Relaxed structures: BaCu4As2

Biaxial strain was applied to BaCu4As2 in the (0001) plane. Positive strain is tensile. The atoms and the rest of the lattice relaxed, so that the only stress is the imposed one.

BaCu4As2 (R-3m), relaxed in r2SCAN (VASP):
{"group": "R-3m", "cell": {"a": 4.191, "c": 24.718}, "sites": [["As", "6c", 0, 0, 0.2429], ["Ba", "3a", 0, 0, 0], ["Cu", "6c", 0, 0, 0.1445], ["Cu", "6c", 0, 0, 0.4441]]}

BaCu4As2 (R-3m), -1.6% biaxial strain in the (0001) plane, relaxed in r2SCAN (VASP):
{"group": "R-3m", "cell": {"a": 4.124, "c": 24.981}, "sites": [["As", "6c", 0, 0, 0.2429], ["Ba", "3a", 0, 0, 0], ["Cu", "6c", 0, 0, 0.145], ["Cu", "6c", 0, 0, 0.4439]]}

BaCu4As2 (R-3m), -1.6% biaxial strain in the (0001) plane, relaxed in PBEsol (VASP):
{"group": "R-3m", "cell": {"a": 4.088, "c": 24.713}, "sites": [["As", "6c", 0, 0, 0.2436], ["Ba", "3a", 0, 0, 0], ["Cu", "6c", 0, 0, 0.1448], ["Cu", "6c", 0, 0, 0.4439]]}

BaCu4As2 (R-3m), -0.8% biaxial strain in the (0001) plane, relaxed in r2SCAN (VASP):
{"group": "R-3m", "cell": {"a": 4.157, "c": 24.842}, "sites": [["As", "6c", 0, 0, 0.2429], ["Ba", "3a", 0, 0, 0], ["Cu", "6c", 0, 0, 0.1447], ["Cu", "6c", 0, 0, 0.444]]}

BaCu4As2 (R-3m), -0.8% biaxial strain in the (0001) plane, relaxed in PBEsol (VASP):
{"group": "R-3m", "cell": {"a": 4.121, "c": 24.564}, "sites": [["As", "6c", 0, 0, 0.2435], ["Ba", "3a", 0, 0, 0], ["Cu", "6c", 0, 0, 0.1444], ["Cu", "6c", 0, 0, 0.444]]}

BaCu4As2 (R-3m), +0.8% biaxial strain in the (0001) plane, relaxed in r2SCAN (VASP):
{"group": "R-3m", "cell": {"a": 4.224, "c": 24.601}, "sites": [["As", "6c", 0, 0, 0.2429], ["Ba", "3a", 0, 0, 0], ["Cu", "6c", 0, 0, 0.1442], ["Cu", "6c", 0, 0, 0.4442]]}

BaCu4As2 (R-3m), +0.8% biaxial strain in the (0001) plane, relaxed in PBEsol (VASP):
{"group": "R-3m", "cell": {"a": 4.187, "c": 24.294}, "sites": [["As", "6c", 0, 0, 0.2435], ["Ba", "3a", 0, 0, 0], ["Cu", "6c", 0, 0, 0.1437], ["Cu", "6c", 0, 0, 0.4441]]}

BaCu4As2 (R-3m), +1.6% biaxial strain in the (0001) plane, relaxed in r2SCAN (VASP):
{"group": "R-3m", "cell": {"a": 4.258, "c": 24.488}, "sites": [["As", "6c", 0, 0, 0.2429], ["Ba", "3a", 0, 0, 0], ["Cu", "6c", 0, 0, 0.144], ["Cu", "6c", 0, 0, 0.4443]]}

BaCu4As2 (R-3m), +1.6% biaxial strain in the (0001) plane, relaxed in PBEsol (VASP):
{"group": "R-3m", "cell": {"a": 4.221, "c": 24.172}, "sites": [["As", "6c", 0, 0, 0.2435], ["Ba", "3a", 0, 0, 0], ["Cu", "6c", 0, 0, 0.1435], ["Cu", "6c", 0, 0, 0.4442]]}

BaCu4As2 (R-3m), +1.6% biaxial strain in the (0001) plane, other dimensions held, relaxed in r2SCAN (VASP):
{"group": "R-3m", "cell": {"a": 4.258, "c": 24.72}, "sites": [["As", "6c", 0, 0, 0.2426], ["Ba", "3a", 0, 0, 0], ["Cu", "6c", 0, 0, 0.1444], ["Cu", "6c", 0, 0, 0.4444]]}

BaCu4As2 (R-3m), +1.6% biaxial strain in the (0001) plane, other dimensions held, relaxed in PBEsol (VASP):
{"group": "R-3m", "cell": {"a": 4.221, "c": 24.425}, "sites": [["As", "6c", 0, 0, 0.2431], ["Ba", "3a", 0, 0, 0], ["Cu", "6c", 0, 0, 0.1438], ["Cu", "6c", 0, 0, 0.4444]]}
